Relaxed structures from a DFT study of interstitial Cr in CdS (F-43m)

They can include metastable forms and reference structures, such as a clean host or a free molecule. Learned potentials proposed many of the starting structures, and made any amorphous part.

A periodic cell (Cd27CrS27, net moment 4 μB), relaxed in HSE06:
55
Lattice="-8.8163 0 8.8163 0 8.8163 8.8163 -8.8163 8.8163 0" pbc="T T T"
Cd -2.865 2.868 0.079
Cd -5.813 5.811 0.06
Cd -8.742 8.757 0.073
Cd -5.841 2.885 2.978
Cd -8.758 5.809 3.006
Cd -2.888 5.841 2.982
Cd -11.704 8.742 2.987
Cd -5.81 8.762 3.01
Cd -8.735 11.712 2.995
S -4.383 4.372 4.437
S -10.269 10.264 4.418
S -7.303 7.296 4.466
Cd -5.839 5.841 5.933
Cd -14.647 8.743 5.927
Cd -2.868 8.746 5.95
Cd -8.808 8.791 5.885
Cd -11.728 11.73 5.907
Cd -8.741 14.655 5.935
Cd -8.739 2.868 5.953
S -10.361 7.337 7.275
S -7.36 10.343 7.273
S -7.301 4.361 7.416
S -4.366 7.297 7.415
S -13.219 10.267 7.365
S -10.268 13.209 7.368
Cd -8.943 5.807 8.693
Cd -5.807 8.952 8.681
Cd -11.754 8.793 8.825
Cd -8.8 11.744 8.833
Cd -14.64 11.716 8.902
Cd -11.698 14.655 8.895
S -7.921 7.918 9.711
S -10.22 4.361 10.336
S -13.169 7.296 10.332
S -4.368 10.213 10.33
S -10.363 10.345 10.271
S -13.184 13.196 10.347
S -7.306 13.157 10.328
S -16.095 10.22 10.356
S -10.214 16.097 10.354
Cd -6.528 6.562 11.108
Cd -8.955 8.953 11.823
Cd -11.738 11.737 11.823
Cr -13.908 13.906 12.552
S -10.219 7.299 13.267
S -13.149 10.206 13.301
S -7.307 10.213 13.265
S -10.208 13.138 13.296
S -16.108 13.191 13.27
S -13.181 16.107 13.268
Cd -14.625 11.736 14.714
Cd -11.741 14.603 14.709
S -10.214 10.21 16.236
S -13.154 13.139 16.244
S -16.096 16.097 16.233

A periodic cell (Cd27CrS27, charge +4, net moment 2 μB), relaxed in DD-RSH-CAM:
55
Lattice="-8.8163 0 8.8163 0 8.8163 8.8163 -8.8163 8.8163 0" pbc="T T T"
Cd -0.157 0.145 0.16
Cd -2.782 2.766 0.169
Cd -5.903 5.914 0.326
Cd -2.792 0.153 2.793
Cd -0.181 2.776 2.786
Cd -5.887 2.982 2.969
Cd -8.797 5.879 2.992
Cd -2.993 5.879 2.974
Cd -5.896 8.796 2.999
S -4.426 4.409 4.419
S -7.355 7.339 4.431
S -10.294 10.275 4.461
Cd -5.899 0.35 5.884
Cd -8.802 2.984 5.886
Cd -2.982 2.982 5.884
Cd -11.462 5.907 5.893
Cd -5.889 5.879 5.886
Cd -0.34 5.909 5.881
Cd -8.789 8.788 5.895
Cd -2.996 8.79 5.884
Cd -5.898 11.476 5.895
S -7.355 4.409 7.351
S -4.425 7.336 7.35
S -10.266 7.392 7.408
S -13.199 10.326 7.399
S -7.391 10.263 7.395
S -10.323 13.196 7.385
Cd -5.893 2.986 8.802
Cd -8.794 5.876 8.788
Cd -2.987 5.879 8.793
Cd -5.889 8.785 8.783
Cd -8.846 11.755 8.838
Cd -11.75 8.855 8.85
S -10.301 4.442 10.291
S -13.2 7.4 10.333
S -7.406 7.391 10.258
S -16.138 10.281 10.302
S -10.306 10.312 10.294
S -4.457 10.274 10.291
S -13.21 13.199 10.278
S -7.394 13.197 10.321
S -10.295 16.117 10.297
Cd -5.895 5.904 11.456
Cd -8.858 8.855 11.729
Cd -11.76 11.755 11.756
S -10.34 7.398 13.178
S -13.211 10.273 13.212
S -7.408 10.327 13.182
S -10.283 13.198 13.212
S -15.986 13.44 13.434
S -13.425 15.999 13.421
Cr -14.718 14.732 14.707
S -13.445 13.447 15.981
S -16.008 16.007 15.993
S -10.294 10.271 16.13

A periodic cell (Cd27CrS27, charge +3, net moment 3 μB), relaxed in DD-RSH-CAM:
55
Lattice="-8.8163 0 8.8163 0 8.8163 8.8163 -8.8163 8.8163 0" pbc="T T T"
Cd -2.91 2.943 0.054
Cd -0.172 0.185 0.167
Cd -5.906 5.904 0.292
Cd -2.796 0.188 2.79
Cd -0.07 2.933 2.894
Cd -5.887 2.962 2.98
Cd -8.801 5.888 2.984
Cd -2.978 5.881 2.973
Cd -5.902 8.811 2.981
S -4.427 4.413 4.423
S -7.357 7.348 4.428
S -10.278 10.309 4.439
Cd -5.895 0.221 5.882
Cd -8.798 2.963 5.893
Cd -2.988 2.962 5.883
Cd -11.49 5.903 5.877
Cd -5.892 5.886 5.888
Cd -0.301 5.903 5.894
Cd -8.804 8.81 5.883
Cd -2.982 8.814 5.897
Cd -5.898 11.508 5.887
S -7.358 4.414 7.353
S -4.429 7.35 7.352
S -10.264 7.39 7.392
S -13.219 10.297 7.379
S -7.393 10.271 7.389
S -10.337 13.192 7.386
Cd -5.899 2.963 8.791
Cd -8.809 5.881 8.8
Cd -2.987 5.889 8.796
Cd -11.757 8.845 8.842
Cd -5.884 8.813 8.797
Cd -8.849 11.76 8.842
S -10.299 4.443 10.296
S -13.208 7.391 10.336
S -7.398 7.394 10.253
S -16.157 10.309 10.318
S -10.304 10.295 10.295
S -4.441 10.31 10.276
S -13.213 13.191 10.26
S -7.391 13.192 10.333
S -10.299 16.136 10.298
Cd -5.887 5.904 11.476
Cd -8.85 8.846 11.745
Cd -11.758 11.76 11.75
S -10.34 7.395 13.2
S -13.211 10.273 13.208
S -7.387 10.301 13.209
S -10.267 13.19 13.209
S -16.093 13.348 13.318
S -13.4 15.962 13.39
Cr -14.705 14.608 14.708
S -16.022 15.965 16.013
S -13.31 13.329 16.105
S -10.319 10.311 16.156

A periodic cell (Cd27CrS27, charge +2, net moment 4 μB), relaxed in DD-RSH-CAM:
55
Lattice="-8.8163 0 8.8163 0 8.8163 8.8163 -8.8163 8.8163 0" pbc="T T T"
Cd -2.931 2.915 0.035
Cd -0.08 0.096 0.08
Cd -5.887 5.899 0.208
Cd -2.876 0.102 2.878
Cd -0.035 2.915 2.93
Cd -5.882 2.974 2.957
Cd -8.817 5.899 2.966
Cd -2.955 5.862 2.96
Cd -5.897 8.799 2.96
S -4.421 4.411 4.426
S -7.357 7.344 4.427
S -10.29 10.288 4.444
Cd -5.889 0.27 5.89
Cd -8.829 2.978 5.897
Cd -2.953 2.975 5.887
Cd -11.578 5.902 5.89
Cd -5.89 5.886 5.89
Cd -0.2 5.898 5.89
Cd -8.821 8.799 5.887
Cd -2.96 8.798 5.897
Cd -5.891 11.527 5.889
S -7.359 4.414 7.359
S -4.423 7.343 7.359
S -10.278 7.367 7.396
S -7.388 10.247 7.391
S -13.201 10.335 7.399
S -10.309 13.216 7.388
Cd -5.9 2.977 8.827
Cd -8.825 5.865 8.822
Cd -2.965 5.898 8.817
Cd -11.754 8.843 8.844
Cd -5.886 8.797 8.822
Cd -8.833 11.758 8.837
S -10.297 4.398 10.299
S -13.198 7.367 10.323
S -7.397 7.368 10.278
S -16.155 10.289 10.306
S -10.298 10.301 10.3
S -4.442 10.287 10.293
S -13.213 13.216 10.286
S -7.382 13.215 10.317
S -10.297 16.162 10.299
Cd -5.893 5.9 11.574
Cd -8.844 8.843 11.755
Cd -11.764 11.758 11.761
S -10.316 7.367 13.205
S -13.207 10.247 13.209
S -7.397 10.335 13.203
S -10.287 13.217 13.214
S -16.118 13.245 13.29
S -13.313 16.13 13.311
Cr -14.704 14.743 14.708
S -13.291 13.246 16.124
S -16.1 16.133 16.109
S -10.304 10.289 16.156

A periodic cell (Cd27CrS27, charge +1, net moment 5 μB), relaxed in DD-RSH-CAM:
55
Lattice="-8.8163 0 8.8163 0 8.8163 8.8163 -8.8163 8.8163 0" pbc="T T T"
Cd -0.04 0.057 0.047
Cd -2.934 2.923 0.04
Cd -5.895 5.896 0.137
Cd -2.916 0.063 2.913
Cd -0.032 2.924 2.924
Cd -5.889 2.963 2.96
Cd -8.827 5.902 2.956
Cd -2.956 5.876 2.962
Cd -5.89 8.815 2.96
S -4.422 4.411 4.427
S -7.357 7.348 4.424
S -10.292 10.296 4.43
Cd -5.889 0.152 5.888
Cd -8.832 2.959 5.898
Cd -2.951 2.963 5.887
Cd -11.646 5.899 5.879
Cd -5.892 5.887 5.892
Cd -0.127 5.894 5.899
Cd -8.826 8.819 5.884
Cd -2.954 8.813 5.901
Cd -5.889 11.635 5.892
S -7.361 4.411 7.36
S -4.422 7.346 7.362
S -10.286 7.366 7.378
S -13.216 10.314 7.378
S -7.377 10.27 7.378
S -10.308 13.217 7.379
Cd -5.894 2.963 8.823
Cd -8.834 5.876 8.822
Cd -2.951 5.901 8.826
Cd -11.766 8.836 8.836
Cd -5.891 8.812 8.825
Cd -8.833 11.762 8.837
S -10.301 4.41 10.302
S -13.214 7.362 10.318
S -7.385 7.361 10.283
S -16.157 10.291 10.304
S -10.298 10.29 10.3
S -4.438 10.293 10.296
S -13.217 13.216 10.284
S -7.376 13.219 10.316
S -10.295 16.173 10.299
Cd -5.884 5.896 11.642
Cd -8.839 8.832 11.764
Cd -11.766 11.758 11.763
S -10.313 7.361 13.224
S -13.216 10.267 13.226
S -7.383 10.312 13.22
S -16.167 13.231 13.244
S -10.285 13.215 13.219
S -13.236 16.182 13.232
Cr -14.694 14.713 14.702
S -10.303 10.291 16.173
S -13.241 13.234 16.172
S -16.17 16.178 16.178

A periodic cell (Cd27CrS27, net moment 4 μB), relaxed in DD-RSH-CAM:
55
Lattice="-8.8163 0 8.8163 0 8.8163 8.8163 -8.8163 8.8163 0" pbc="T T T"
Cd -2.867 2.869 0.077
Cd -5.812 5.809 0.06
Cd -8.743 8.757 0.073
Cd -5.841 2.885 2.978
Cd -8.758 5.808 3.007
Cd -2.887 5.84 2.982
Cd -11.701 8.746 2.983
Cd -5.808 8.762 3.011
Cd -8.74 11.709 2.992
S -4.384 4.372 4.436
S -10.27 10.264 4.419
S -7.302 7.295 4.465
Cd -5.838 5.84 5.933
Cd -14.651 8.747 5.93
Cd -2.869 8.747 5.948
Cd -8.807 8.79 5.883
Cd -11.729 11.73 5.907
Cd -5.823 11.724 5.91
Cd -8.746 14.658 5.939
Cd -8.741 2.869 5.951
S -10.354 7.346 7.282
S -7.369 10.338 7.279
S -7.302 4.361 7.414
S -4.366 7.299 7.414
S -13.218 10.267 7.365
S -10.268 13.208 7.367
Cd -8.941 5.81 8.695
Cd -5.81 8.95 8.682
Cd -11.756 8.792 8.826
Cd -8.8 11.745 8.834
Cd -14.643 11.712 8.897
Cd -11.695 14.658 8.89
S -7.928 7.927 9.704
S -10.222 4.361 10.334
S -13.17 7.295 10.333
S -4.369 10.215 10.329
S -10.358 10.339 10.262
S -13.178 13.191 10.334
S -7.306 13.158 10.328
S -16.094 10.219 10.357
S -10.211 16.097 10.354
Cd -6.526 6.56 11.109
Cd -8.954 8.951 11.82
Cd -11.726 11.725 11.809
Cr -13.889 13.887 12.572
S -10.22 7.3 13.267
S -13.15 10.218 13.3
S -7.308 10.214 13.264
S -10.218 13.14 13.295
S -16.121 13.185 13.277
S -13.174 16.119 13.275
Cd -11.727 14.617 14.723
S -10.215 10.211 16.235
S -13.156 13.141 16.233
S -16.096 16.097 16.235
